Relaxed structures: InAl3P3As

One point defect at a time was put into InAl3P3As: P vacancy (site 3 of 3); P-on-As antisite. The perfect cell has 64 atoms. Its lattice was held, and the atoms relaxed.

A neutral P vacancy (site 3 of 3) in InAl3P3As (Pmm2), 64-atom cell, spin-polarized, relaxed in r2SCAN:
{"group": "Fmm2", "cell": {"a": 15.914, "b": 15.917, "c": 22.56}, "sites": [["Al", "8c", 0, 0.1196, 0.3644], ["Al", "8c", 0, 0.1253, 0.8719], ["Al", "8d", 0.1214, 0, 0.2604], ["Al", "8d", 0.1246, 0, 0.4976], ["Al", "8d", 0.1248, 0, 0.9986], ["Al", "8d", 0.1253, 0, 0.7532], ["Al", "16e", 0.124, 0.2486, 0.4979], ["Al", "16e", 0.1251, 0.25, 0.2534], ["Al", "16e", 0.2499, 0.1252, 0.8723], ["As", "16e", 0.1224, 0.1235, 0.4328], ["As", "16e", 0.1248, 0.1255, 0.9355], ["In", "8c", 0, 0.1246, 0.6262], ["In", "8c", 0, 0.1247, 0.1271], ["In", "16e", 0.2482, 0.1243, 0.1266], ["P", "4a", 0, 0, 0.0571], ["P", "4a", 0, 0, 0.5564], ["P", "4a", 0, 0, 0.8125], ["P", "8b", 0.25, 0.25, 0.0564], ["P", "8b", 0.25, 0.25, 0.3127], ["P", "8c", 0, 0.2497, 0.8118], ["P", "8c", 0, 0.2499, 0.0572], ["P", "8d", 0.2492, 0, 0.8138], ["P", "8d", 0.2499, 0, 0.5563], ["P", "16e", 0.1235, 0.1224, 0.198], ["P", "16e", 0.1257, 0.1251, 0.6951]]}

A neutral P vacancy (site 3 of 3) in InAl3P3As (Pmm2), 64-atom cell, spin-polarized, relaxed in PBEsol:
{"group": "Fmm2", "cell": {"a": 15.893, "b": 15.893, "c": 22.477}, "sites": [["Al", "8c", 0, 0.1168, 0.3625], ["Al", "8c", 0, 0.1256, 0.8717], ["Al", "8d", 0.1196, 0, 0.2616], ["Al", "8d", 0.1246, 0, 0.9989], ["Al", "8d", 0.1247, 0, 0.4977], ["Al", "8d", 0.1255, 0, 0.7531], ["Al", "16e", 0.1239, 0.2482, 0.498], ["Al", "16e", 0.1251, 0.2498, 0.2532], ["Al", "16e", 0.25, 0.1252, 0.3722], ["As", "16e", 0.1215, 0.1232, 0.4323], ["As", "16e", 0.1249, 0.1255, 0.9356], ["In", "8c", 0, 0.1245, 0.6263], ["In", "8c", 0, 0.1248, 0.1273], ["In", "16e", 0.2479, 0.1242, 0.1268], ["P", "4a", 0, 0, 0.0576], ["P", "4a", 0, 0, 0.5566], ["P", "4a", 0, 0, 0.8123], ["P", "8b", 0.25, 0.25, 0.0566], ["P", "8b", 0.25, 0.25, 0.3126], ["P", "8c", 0, 0.2495, 0.3117], ["P", "8c", 0, 0.2499, 0.0576], ["P", "8d", 0.2496, 0, 0.8136], ["P", "8d", 0.2499, 0, 0.5566], ["P", "16e", 0.1234, 0.1219, 0.1982], ["P", "16e", 0.1258, 0.1252, 0.6949]]}

A neutral P vacancy (site 3 of 3) in InAl3P3As (Pmm2), 64-atom cell, spin-polarized, relaxed in r2SCAN+D4:
{"group": "Fmm2", "cell": {"a": 15.872, "b": 15.874, "c": 22.469}, "sites": [["Al", "8c", 0, 0.1207, 0.489], ["Al", "8c", 0, 0.1246, 0.2524], ["Al", "8c", 0, 0.1247, 0.7514], ["Al", "8c", 0, 0.1254, 0.9967], ["Al", "8d", 0.1187, 0, 0.3862], ["Al", "8d", 0.1254, 0, 0.8781], ["Al", "16e", 0.1252, 0.2499, 0.8777], ["Al", "16e", 0.2485, 0.124, 0.2522], ["Al", "16e", 0.2499, 0.1251, 0.4966], ["As", "16e", 0.1234, 0.1221, 0.3174], ["As", "16e", 0.1255, 0.1248, 0.8145], ["In", "8d", 0.1246, 0, 0.1238], ["In", "8d", 0.1247, 0, 0.6229], ["In", "16e", 0.1243, 0.248, 0.6234], ["P", "4a", 0, 0, 0.1937], ["P", "4a", 0, 0, 0.6929], ["P", "4a", 0, 0, 0.9375], ["P", "8b", 0.25, 0.25, 0.1937], ["P", "8b", 0.25, 0.25, 0.4372], ["P", "8c", 0, 0.2493, 0.9362], ["P", "8c", 0, 0.2499, 0.1938], ["P", "8d", 0.2499, 0, 0.9382], ["P", "8d", 0.25, 0, 0.6928], ["P", "16e", 0.1223, 0.1234, 0.5518], ["P", "16e", 0.1251, 0.1258, 0.0548]]}

A neutral P-on-As antisite in InAl3P3As (Pmm2), 64-atom cell, relaxed in r2SCAN:
{"group": "Fmm2", "cell": {"a": 15.914, "b": 15.917, "c": 22.56}, "sites": [["Al", "8c", 0, 0.1219, 0.997], ["Al", "8c", 0, 0.1249, 0.2535], ["Al", "8c", 0, 0.1251, 0.7535], ["Al", "8c", 0, 0.1255, 0.4985], ["Al", "8d", 0.122, 0, 0.8734], ["Al", "8d", 0.1254, 0, 0.3719], ["Al", "16e", 0.1249, 0.25, 0.8719], ["Al", "16e", 0.2496, 0.1248, 0.7537], ["Al", "16e", 0.2499, 0.1249, 0.9985], ["As", "4a", 0, 0, 0.4352], ["As", "8b", 0.25, 0.25, 0.4352], ["As", "8c", 0, 0.249, 0.9353], ["As", "8d", 0.2491, 0, 0.9351], ["In", "8d", 0.1249, 0, 0.6261], ["In", "8d", 0.1252, 0, 0.1261], ["In", "16e", 0.1248, 0.2495, 0.1259], ["P", "4a", 0, 0, 0.1954], ["P", "4a", 0, 0, 0.6955], ["P", "4a", 0, 0, 0.9351], ["P", "8b", 0.25, 0.25, 0.1955], ["P", "8c", 0, 0.2499, 0.1954], ["P", "8d", 0.2498, 0, 0.6955], ["P", "16e", 0.1245, 0.1245, 0.8132], ["P", "16e", 0.1245, 0.1244, 0.0561], ["P", "16e", 0.1251, 0.1251, 0.5567], ["P", "16e", 0.1251, 0.125, 0.3127]]}

A neutral P-on-As antisite in InAl3P3As (Pmm2), 64-atom cell, relaxed in PBEsol:
{"group": "Fmm2", "cell": {"a": 15.893, "b": 15.893, "c": 22.477}, "sites": [["Al", "8c", 0, 0.1218, 0.9972], ["Al", "8c", 0, 0.1249, 0.2533], ["Al", "8c", 0, 0.1251, 0.7534], ["Al", "8c", 0, 0.1255, 0.4988], ["Al", "8d", 0.1219, 0, 0.8733], ["Al", "8d", 0.1255, 0, 0.3717], ["Al", "16e", 0.1249, 0.25, 0.8717], ["Al", "16e", 0.2495, 0.1248, 0.7536], ["Al", "16e", 0.2499, 0.1249, 0.9988], ["As", "4a", 0, 0, 0.4353], ["As", "8b", 0.25, 0.25, 0.4353], ["As", "8c", 0, 0.249, 0.9354], ["As", "8d", 0.249, 0, 0.9352], ["In", "8d", 0.1249, 0, 0.6262], ["In", "8d", 0.1252, 0, 0.1262], ["In", "16e", 0.1248, 0.2494, 0.1259], ["P", "4a", 0, 0, 0.1952], ["P", "4a", 0, 0, 0.6953], ["P", "4a", 0, 0, 0.9352], ["P", "8b", 0.25, 0.25, 0.1952], ["P", "8c", 0, 0.2499, 0.1952], ["P", "8d", 0.2498, 0, 0.6953], ["P", "16e", 0.1244, 0.1244, 0.0565], ["P", "16e", 0.1244, 0.1245, 0.813], ["P", "16e", 0.1251, 0.1251, 0.557], ["P", "16e", 0.1251, 0.125, 0.3125]]}

A neutral P-on-As antisite in InAl3P3As (Pmm2), 64-atom cell, relaxed in r2SCAN+D4:
{"group": "Fmm2", "cell": {"a": 15.872, "b": 15.874, "c": 22.469}, "sites": [["Al", "8c", 0, 0.122, 0.8766], ["Al", "8c", 0, 0.1254, 0.3781], ["Al", "8d", 0.1219, 0, 0.7531], ["Al", "8d", 0.1249, 0, 0.4964], ["Al", "8d", 0.1251, 0, 0.9964], ["Al", "8d", 0.1255, 0, 0.2515], ["Al", "16e", 0.1248, 0.2496, 0.9962], ["Al", "16e", 0.1249, 0.2499, 0.7515], ["Al", "16e", 0.2499, 0.1249, 0.8781], ["As", "4a", 0, 0, 0.3148], ["As", "8b", 0.25, 0.25, 0.3148], ["As", "8c", 0, 0.2491, 0.8149], ["As", "8d", 0.249, 0, 0.8147], ["In", "8c", 0, 0.1249, 0.1239], ["In", "8c", 0, 0.1252, 0.6238], ["In", "16e", 0.2494, 0.1248, 0.6241], ["P", "4a", 0, 0, 0.0545], ["P", "4a", 0, 0, 0.5545], ["P", "4a", 0, 0, 0.8149], ["P", "8b", 0.25, 0.25, 0.0545], ["P", "8c", 0, 0.2498, 0.0544], ["P", "8d", 0.2499, 0, 0.5545], ["P", "16e", 0.1244, 0.1245, 0.6939], ["P", "16e", 0.1245, 0.1245, 0.9368], ["P", "16e", 0.125, 0.1251, 0.4373], ["P", "16e", 0.1251, 0.1251, 0.1933]]}
